Relaxed structures: RuAs2

Biaxial strain was applied to RuAs2 in the (001) plane. Positive strain is tensile. The atoms and the rest of the lattice relaxed, so that the only stress is the imposed one.

RuAs2 (Pnnm), +0.8% biaxial strain in the (001) plane, relaxed in PBEsol (GPAW):
{"group": "Pnnm", "cell": {"a": 5.475, "b": 6.22, "c": 2.954}, "sites": [["As", "4g", 0.1705, 0.3646, 0], ["Ru", "2a", 0, 0, 0]]}

RuAs2 (Pnnm), +1.6% biaxial strain in the (001) plane, relaxed in PBEsol (GPAW):
{"group": "Pnnm", "cell": {"a": 5.519, "b": 6.27, "c": 2.942}, "sites": [["As", "4g", 0.1706, 0.3644, 0], ["Ru", "2a", 0, 0, 0]]}

RuAs2 (Pnnm), +2.4% biaxial strain in the (001) plane, relaxed in PBEsol (GPAW):
{"group": "Pnnm", "cell": {"a": 5.562, "b": 6.319, "c": 2.932}, "sites": [["As", "4g", 0.1708, 0.3643, 0], ["Ru", "2a", 0, 0, 0]]}

RuAs2 (Pnnm), +2.4% biaxial strain in the (001) plane, other dimensions held, relaxed in PBEsol (GPAW):
{"group": "Pnnm", "cell": {"a": 5.562, "b": 6.319, "c": 2.966}, "sites": [["As", "4g", 0.1716, 0.3646, 0], ["Ru", "2a", 0, 0, 0]]}
